Relaxed structures: Cd2ZnTe3

The Zn and Cd atoms of Cd2ZnTe3 were arranged in different patterns on the sites that they share. All patterns used one cell of 12 atoms with 6 of these sites, and the atoms and the lattice relaxed.

Cd2ZnTe3 (P3m1), P3m1 order with 33% unlike pairs, relaxed in PBE (VASP):
{"group": "P3m1", "cell": {"a": 4.564, "c": 22.616}, "sites": [["Cd", "1b", "1/3", "2/3", 0.3343], ["Cd", "1c", "2/3", "1/3", 0.1617], ["Cd", "1c", "2/3", "1/3", 0.5072], ["Cd", "1c", "2/3", "1/3", 0.8344], ["Te", "1b", "1/3", "2/3", 0.1153], ["Te", "1b", "1/3", "2/3", 0.4606], ["Te", "1b", "1/3", "2/3", 0.788], ["Te", "1c", "2/3", "1/3", 0.288], ["Te", "1c", "2/3", "1/3", 0.6337], ["Te", "1c", "2/3", "1/3", 0.961], ["Zn", "1b", "1/3", "2/3", 0.6693], ["Zn", "1b", "1/3", "2/3", 0.9965]]}

Cd2ZnTe3 (P63mc), relaxed in PBE (VASP):
{"group": "P6_3mc", "cell": {"a": 4.563, "c": 22.619}, "sites": [["Cd", "2b", "1/3", "2/3", 0.3322], ["Cd", "2b", "1/3", "2/3", 0.6593], ["Te", "2b", "1/3", "2/3", 0.113], ["Te", "2b", "1/3", "2/3", 0.4587], ["Te", "2b", "1/3", "2/3", 0.7856], ["Zn", "2b", "1/3", "2/3", 0.9943]]}

Cd2ZnTe3 (P3m1), P3m1 order with 17% unlike pairs, relaxed in PBE (VASP):
{"group": "P3m1", "cell": {"a": 4.564, "c": 22.623}, "sites": [["Cd", "1b", "1/3", "2/3", 0.3203], ["Cd", "1b", "1/3", "2/3", 0.6653], ["Cd", "1c", "2/3", "1/3", 0.4927], ["Cd", "1c", "2/3", "1/3", 0.8379], ["Te", "1b", "1/3", "2/3", 0.1194], ["Te", "1b", "1/3", "2/3", 0.4465], ["Te", "1b", "1/3", "2/3", 0.7915], ["Te", "1c", "2/3", "1/3", 0.2739], ["Te", "1c", "2/3", "1/3", 0.619], ["Te", "1c", "2/3", "1/3", 0.9645], ["Zn", "1b", "1/3", "2/3", 0.0003], ["Zn", "1c", "2/3", "1/3", 0.1552]]}
